Tetragonal Be2Zn3SSe4 from first principles

The starting structure is that of ZnSe (F-43m), with 1/5 of the Se replaced by S and 2/5 of the Zn replaced by Be in one ordered arrangement.

We optimised the atoms and lattice with plane-wave PBEsol in VASP, keeping the symmetry. We then ran G0W0@r2SCAN (VASP) on the result. For comparison we relaxed it with the machine-learned potential PET-MAD-S 1.6.

Computing times, on virtual CPUs of a shared Intel Xeon server
Method | k-points | One run
PBEsol (VASP) | 6×6×6 | 85 s on 1 CPU
r2SCAN (VASP) | 6×6×6 | 2.9 min on 4 CPUs
CAM-B3LYP (VASP) | 4×4×4 | 5 min on 16 CPUs
HSE06 (VASP) | 4×4×4 | 8 min on 16 CPUs
G0W0@r2SCAN (VASP) | 3×3×3 | 17 min on 16 CPUs
evGW@r2SCAN (VASP) | 3×3×3 | 26 min on 16 CPUs
PET-MAD-S 1.6 | n/a | under 1 s on 1 CPU
One run is the wall time to compute the 10-atom cell from scratch, at fixed geometry with those k-points, plus any analysis of its bands, orbitals and charges, which differs between methods.

The G0W0@r2SCAN gap is rough, as its basis and k-mesh aren't fully converged. The formation energy's elemental references include the S8 molecule.

data_Be2Zn3SSe4
_symmetry_space_group_name_H-M 'I-4m2'
_symmetry_Int_Tables_number 119
_cell_length_a 3.79
_cell_length_b 3.79
_cell_length_c 27.167
_cell_angle_alpha 90
_cell_angle_beta 90
_cell_angle_gamma 90
loop_
_atom_site_label
_atom_site_fract_x
_atom_site_fract_y
_atom_site_fract_z
Be1 0 0 0.2096
S1 0 0.5 0.25
Zn1 0 0 0.3903
Zn2 0 0 0
Se1 0.5 0 0.1648
Se2 0 0.5 0.0548

At 0 K, PBEsol finds no imaginary vibration at the zone centre.

Property | Method and value
Band gap (eV) | PBEsol gives 1.89, G0W0@r2SCAN gives 3.35
Formation energy (eV/atom) | PBEsol gives −0.727, PET-MAD-S 1.6 gives −0.913
Volume per atom (Å³) | PBEsol gives 19.51, PET-MAD-S 1.6 gives 19.77
Bulk modulus (GPa) | PBEsol gives 73, PET-MAD-S 1.6 gives 69

In PBEsol the gap is direct; the valence edge is mainly Se p. evGW@r2SCAN tends to overestimate gaps. The self-consistent evGW@r2SCAN in the program VASP gives a band gap of 3.64 eV. CAM-B3LYP typically makes a semiconductor's gap 2.5 eV too wide. The hybrid CAM-B3LYP in the program VASP disagrees on the band gap, giving 6.42 eV.